Relaxed structures: NaInSe2

In NaInSe2, every Se atom was replaced by S or Te. Each began in the structure of NaInSe2, and the atoms and the lattice relaxed within its symmetry.

NaInSe2 (R-3m), relaxed in PBEsol+D3(BJ) (GPAW):
{"group": "R-3m", "cell": {"a": 3.916, "c": 20.358}, "sites": [["In", "3a", 0, 0, 0], ["Na", "3b", 0, 0, 0.5], ["Se", "6c", 0, 0, 0.2579]]}

NaInSe2 (R-3m), relaxed in vdW-DF2 (SIESTA):
{"group": "R-3m", "cell": {"a": 4.185, "c": 21.387}, "sites": [["In", "3a", 0, 0, 0], ["Na", "3b", 0, 0, 0.5], ["Se", "6c", 0, 0, 0.2573]]}

NaInS2 (R-3m), relaxed in PBEsol+D3(BJ) (GPAW):
{"group": "R-3m", "cell": {"a": 3.753, "c": 19.44}, "sites": [["In", "3a", 0, 0, 0], ["Na", "3b", 0, 0, 0.5], ["S", "6c", 0, 0, 0.2585]]}

NaInTe2 (R-3m), relaxed in PBEsol+D3(BJ) (GPAW):
{"group": "R-3m", "cell": {"a": 4.181, "c": 22.03}, "sites": [["In", "3a", 0, 0, 0], ["Na", "3b", 0, 0, 0.5], ["Te", "6c", 0, 0, 0.2574]]}

NaInTe2 (R-3m), relaxed in vdW-DF2 (SIESTA):
{"group": "R-3m", "cell": {"a": 4.514, "c": 23.241}, "sites": [["In", "3a", 0, 0, 0], ["Na", "3b", 0, 0, 0.5], ["Te", "6c", 0, 0, 0.2563]]}

NaInS2 (R-3m), held on the lattice of NaInSe2, relaxed in PBEsol (VASP):
{"group": "R-3m", "cell": {"a": 3.972, "c": 20.904}, "sites": [["In", "3a", 0, 0, 0], ["Na", "3b", 0, 0, 0.5], ["S", "6c", 0, 0, 0.2647]]}

NaInS2 (R-3m), held on the lattice of NaInSe2, relaxed in PBEsol+D3(BJ) (GPAW):
{"group": "R-3m", "cell": {"a": 3.916, "c": 20.36}, "sites": [["In", "3a", 0, 0, 0], ["Na", "3b", 0, 0, 0.5], ["S", "6c", 0, 0, 0.2628]]}

NaInS2 (R-3m), held on the lattice of NaInSe2, relaxed in vdW-DF2 (SIESTA):
{"group": "R-3m", "cell": {"a": 4.185, "c": 21.388}, "sites": [["In", "3a", 0, 0, 0], ["Na", "3b", 0, 0, 0.5], ["S", "6c", 0, 0, 0.2619]]}
